Relaxed structures: SrGa4

In SrGa4, a fraction x of the Sr atoms was replaced by Ca. Every composition used one cell of 10 atoms with 2 of these sites, and the atoms and the lattice relaxed.

SrGa4 (Fmmm), relaxed in PBEsol (VASP):
{"group": "Fmmm", "cell": {"a": 6.214, "b": 6.231, "c": 10.617}, "sites": [["Ga", "8f", 0.25, 0.25, 0.25], ["Ga", "8i", 0, 0, 0.3826], ["Sr", "4a", 0, 0, 0]]}

SrGa4 (Fmmm), relaxed in PBE (GPAW):
{"group": "Fmmm", "cell": {"a": 6.375, "b": 6.379, "c": 10.853}, "sites": [["Ga", "8f", 0.25, 0.25, 0.25], ["Ga", "8i", 0, 0, 0.3823], ["Sr", "4a", 0, 0, 0]]}

SrCaGa8 (Cmmm), relaxed in PBE (GPAW):
{"group": "Cmmm", "cell": {"a": 6.305, "b": 10.844, "c": 6.302}, "sites": [["Ca", "2a", 0, 0, 0], ["Ga", "4i", 0, 0.3838, 0], ["Ga", "4j", 0, 0.1165, 0.5], ["Ga", "8m", 0.25, 0.25, 0.2483], ["Sr", "2c", 0, 0.5, 0.5]]}

CaGa4 (Fmmm), relaxed in PBE (GPAW):
{"group": "Fmmm", "cell": {"a": 6.216, "b": 6.236, "c": 10.839}, "sites": [["Ca", "4a", 0, 0, 0], ["Ga", "8f", 0.25, 0.25, 0.25], ["Ga", "8i", 0, 0, 0.385]]}
